Relaxed structures: TaNbCo6

Shear strain was applied to TaNbCo6 between [110] and [001]. The strain is the decrease of the right angle between them, in hundredths of a radian. Only the atoms relaxed in the strained cells.

TaNbCo6 (P4/mmm), +1.8% shear strain between [110] and [001], relaxed in PBE (VASP):
{"group": "C2/m", "cell": {"a": 5.136, "b": 5.136, "c": 7.263, "beta": 91.03}, "sites": [["Co", "2b", 0, 0.5, 0], ["Co", "2d", 0, 0.5, 0.5], ["Co", "8j", 0.2499, 0.2499, 0.7497], ["Nb", "2c", 0, 0, 0.5], ["Ta", "2a", 0, 0, 0]]}

TaNbCo6 (P4/mmm), +3.6% shear strain between [110] and [001], relaxed in PBE (VASP):
{"group": "C2/m", "cell": {"a": 5.137, "b": 5.136, "c": 7.264, "beta": 92.06}, "sites": [["Co", "2b", 0, 0.5, 0], ["Co", "2d", 0, 0.5, 0.5], ["Co", "8j", 0.2498, 0.2499, 0.7497], ["Nb", "2c", 0, 0, 0.5], ["Ta", "2a", 0, 0, 0]]}

TaNbCo6 (P4/mmm), +5.4% shear strain between [110] and [001], relaxed in PBE (VASP):
{"group": "C2/m", "cell": {"a": 5.138, "b": 5.136, "c": 7.265, "beta": 93.09}, "sites": [["Co", "2b", 0, 0.5, 0], ["Co", "2d", 0, 0.5, 0.5], ["Co", "8j", 0.2497, 0.2498, 0.7497], ["Nb", "2c", 0, 0, 0.5], ["Ta", "2a", 0, 0, 0]]}
